Crystal record: Y2Sc4AlN7 (R3m)

This crystal was modelled from Y2Sc4InN7 (R3m; itself made from ScN by substitution) by replacing In by Al.

How was it computed?
The geometry is from PBE (VASP, 520 eV cutoff) under symmetry constraints. Single-point runs followed with LAK (VASP). Values from the machine-learned potential PET-OMat-S follow a separate relaxation.

Computing times, on virtual CPUs of a shared server
Method | k-points | One run
PBE (VASP) | 8×8×8 | 2.5 min on 6 CPUs
LAK (VASP) | 8×8×8 | 12 min on 8 CPUs
PET-OMat-S | n/a | under 1 s on 1 CPU
One run is the wall time to compute the 14-atom cell from scratch, at fixed geometry with those k-points, plus any analysis of its bands, orbitals and charges, which differs between methods.

Where are the atoms?
data_Y2Sc4AlN7
_symmetry_space_group_name_H-M 'R3m'
_symmetry_Int_Tables_number 160
_cell_length_a 3.243
_cell_length_b 3.243
_cell_length_c 55.313
_cell_angle_alpha 90
_cell_angle_beta 90
_cell_angle_gamma 120
loop_
_atom_site_label
_atom_site_fract_x
_atom_site_fract_y
_atom_site_fract_z
N1 0 0 0.6409
N2 0 0 0.9216
N3 0 0 0.2144
N4 0 0 0.501
N5 0 0 0.7874
N6 0 0 0.0739
N7 0 0 0.3603
Sc1 0 0 0.8579
Sc2 0 0 0.1443
Sc3 0 0 0.4308
Sc4 0 0 0.7173
Y1 0 0 0.0008
Y2 0 0 0.2812
Al1 0 0 0.5682

Y has 6 N at 2.37 to 2.38 Å; Sc has 6 N at 2.27 to 2.28 Å; Al has 6 N at 2.18 to 2.19 Å.

What does the calculation predict?
Property | Method and value
Band gap (eV) | PBE gives 0.08, LAK gives 0.66
Formation energy (eV/atom) | PBE gives −1.668, PET-OMat-S gives −1.726
Volume per atom (Å³) | PBE gives 12.00, PET-OMat-S gives 11.98
Bulk modulus (GPa) | PET-OMat-S gives 183
Harmonic-mean electron mass (m_e) | LAK gives 0.297
Harmonic-mean hole mass (m_e) | LAK gives 0.44

What is known of its stability?
At 0 K, PET-OMat-S finds no imaginary vibration in a supercell of 56 atoms.